Relaxed structures: KLiRhF6

One point defect at a time was put into KLiRhF6: F vacancy; F interstitial; H interstitial. The perfect cell has 27 atoms. Its lattice was held, and the atoms relaxed.

KLiRhF6 (P312), spin-polarized, relaxed in PBEsol:
{"group": "P312", "cell": {"a": 5.227, "c": 5.775}, "sites": [["F", "6l", 0.3733, 0.0193, 0.3146], ["K", "1a", 0, 0, 0], ["Li", "1d", "1/3", "2/3", 0.5], ["Rh", "1f", "2/3", "1/3", 0.5]]}

A neutral F vacancy in KLiRhF6 (P312), 27-atom cell, spin-polarized, relaxed in r2SCAN:
26
Lattice="2.5972 -4.4985 -5.8288 -5.1944 0 -5.8288 2.5972 4.4985 -5.8288" pbc="T T T"
F 3.11 -0.037 -13.728
F -1.643 -2.919 -13.543
F -1.764 0.035 -13.504
F -1.715 2.806 -13.459
K 4.847 0.062 -11.865
K 0.047 0.092 -11.603
F 1.444 -2.894 -9.965
F 1.997 0.03 -9.805
F -3.287 0.125 -9.808
F -0.939 1.721 -9.799
F 1.769 2.731 -9.785
F -0.914 -1.424 -9.728
Rh -0.105 -2.89 -8.767
Li 2.575 -1.622 -8.825
Rh -2.591 1.558 -8.751
Li -2.607 -1.432 -8.705
Rh 2.691 1.448 -8.71
Li 0.092 2.742 -8.553
F -1.757 2.883 -7.67
F -1.64 -2.749 -7.582
F 0.996 -1.865 -7.603
F -1.88 0.183 -7.633
F 1.085 1.481 -7.583
K 0.029 -0.098 -5.813
F 1.713 -2.898 -3.979
F 1.754 2.842 -4.047

A neutral F vacancy in KLiRhF6 (P312), 27-atom cell, spin-polarized, relaxed in PBEsol:
26
Lattice="2.6137 -4.5271 -5.7748 -5.2274 0 -5.7748 2.6137 4.5271 -5.7748" pbc="T T T"
F 3.128 0.002 -13.578
F -1.608 -2.922 -13.399
F -1.729 2.818 -13.324
K 4.911 0.027 -11.752
K 0.034 0.079 -11.519
F 1.428 -2.917 -9.867
F 1.993 0.031 -9.746
F -3.308 0.12 -9.724
F -0.968 1.695 -9.712
F 1.761 2.777 -9.684
F -0.91 -1.468 -9.65
Li 2.653 -1.571 -8.752
Rh -0.099 -2.904 -8.679
Rh -2.595 1.558 -8.665
Li -2.668 -1.413 -8.606
Rh 2.69 1.457 -8.643
Li 0.082 2.761 -8.466
F 3.434 0.033 -7.613
F -1.742 2.914 -7.603
F -1.634 -2.777 -7.523
F 1.01 -1.906 -7.526
F -1.892 0.168 -7.541
F 1.098 1.482 -7.519
K 0.033 -0.087 -5.745
F 1.674 -2.918 -3.964
F 1.781 2.872 -4.008

A neutral F interstitial in KLiRhF6 (P312), 27-atom cell, spin-polarized, relaxed in r2SCAN:
28
Lattice="2.5972 -4.4985 -5.8288 -5.1944 0 -5.8288 2.5972 4.4985 -5.8288" pbc="T T T"
F 1.194 1.373 -13.327
F 0.491 -1.839 -12.941
F -0.719 2.573 -11.637
K -0.342 0.089 -11.431
F 3.857 1.329 -10.333
F 1.686 2.793 -10.094
Li -0.139 3.087 -10.057
F -0.801 -4.167 -9.948
F 1.561 -2.75 -9.902
F -2.931 0.32 -9.907
F 1.669 0.031 -9.653
F -3.288 2.886 -9.593
F -0.851 -1.554 -9.499
F -0.784 1.615 -9.12
Rh 2.612 1.524 -8.962
Rh 0.063 -2.973 -8.723
Li 2.663 -1.472 -8.723
Rh -2.559 1.484 -8.485
F 3.462 0.192 -7.853
F 1.005 -1.787 -7.544
F 1.418 1.784 -7.539
Li -2.581 -1.68 -7.389
F -1.923 0.048 -7.352
K 2.513 4.142 -6.015
K 0.237 0.126 -5.809
F 1.016 -1.502 -2.497
F -1.762 0.024 -2.119
F 0.87 1.414 -1.964

A neutral F interstitial in KLiRhF6 (P312), 27-atom cell, spin-polarized, relaxed in PBEsol:
28
Lattice="2.6137 -4.5271 -5.7748 -5.2274 0 -5.7748 2.6137 4.5271 -5.7748" pbc="T T T"
F 1.209 1.397 -13.205
F 0.47 -1.846 -12.793
F -0.708 2.599 -11.53
K -0.33 0.121 -11.324
F 3.873 1.314 -10.266
F 1.703 2.784 -10.011
F -0.79 -4.195 -9.854
Li -0.135 3.104 -9.936
F 1.572 -2.78 -9.816
F -2.968 0.328 -9.802
F 1.683 0.018 -9.575
F -3.303 2.9 -9.494
F -0.826 -1.562 -9.431
F -0.805 1.628 -9.02
Rh 2.631 1.519 -8.894
Rh 0.068 -2.989 -8.642
Li 2.658 -1.494 -8.642
Rh -2.588 1.503 -8.39
F 3.483 0.2 -7.79
F 1.001 -1.792 -7.468
F 1.423 1.776 -7.482
Li -2.598 -1.685 -7.348
F -1.956 0.067 -7.273
K 2.563 4.164 -5.961
K 0.228 0.121 -5.755
F 1.017 -1.527 -2.49
F -1.757 0.049 -2.078
F 0.866 1.432 -1.934

A neutral H interstitial in KLiRhF6 (P312), 27-atom cell, spin-polarized, relaxed in r2SCAN:
28
Lattice="2.5972 -4.4985 -5.8288 -5.1944 0 -5.8288 2.5972 4.4985 -5.8288" pbc="T T T"
F 3.208 0.018 -13.416
K 0.019 0.148 -11.734
F -0.731 -1.817 -10.032
F -3.231 0.032 -9.965
F 1.928 0.23 -9.904
F -1.014 1.639 -9.8
F -0.932 4.436 -9.667
Li -2.499 -1.475 -8.878
Rh 0.004 -3.117 -8.817
Li 2.749 -1.294 -8.76
Rh -2.619 1.47 -8.785
Rh 2.65 1.656 -8.819
Li -0.238 3.003 -8.518
F 1.089 -1.757 -7.982
F -4.244 1.506 -7.791
F 1.03 1.784 -7.78
F -1.491 -2.664 -7.691
F -4.252 -1.528 -7.739
F -1.847 0.095 -7.73
F 3.261 0.204 -7.685
F -1.852 2.798 -7.571
K 0.418 -0.101 -6.242
K 2.597 -4.489 -5.844
F -0.763 -1.394 -4.156
F -0.968 0.872 -4.115
F 1.671 -2.845 -4.035
H -0.825 -0.211 -4.004
F 1.686 2.8 -4.034

A neutral H interstitial in KLiRhF6 (P312), 27-atom cell, spin-polarized, relaxed in PBEsol:
28
Lattice="2.6137 -4.5271 -5.7748 -5.2274 0 -5.7748 2.6137 4.5271 -5.7748" pbc="T T T"
F 1.679 -0.056 -15.35
F -1.669 2.99 -13.429
F 3.215 0.007 -13.275
K 0.02 0.144 -11.617
F -0.707 -1.853 -9.944
F -3.262 0.069 -9.881
F 1.946 0.261 -9.817
F -1.022 1.645 -9.722
Li -2.5 -1.467 -8.751
Rh 0.014 -3.153 -8.727
Li 2.784 -1.312 -8.667
Rh -2.651 1.488 -8.718
Rh 2.676 1.677 -8.736
Li -0.248 2.997 -8.465
F 1.102 -1.797 -7.895
F -1.855 0.091 -7.665
F -4.269 1.526 -7.701
F 1.054 1.809 -7.706
F -1.478 -2.686 -7.605
F 3.28 0.227 -7.606
F -1.89 2.809 -7.525
K 0.378 -0.086 -6.231
K 2.612 -4.515 -5.782
F -0.74 -1.41 -4.135
F -0.991 0.858 -4.071
F 1.682 -2.846 -3.994
H -0.829 -0.245 -3.954
F 1.671 2.826 -4.02
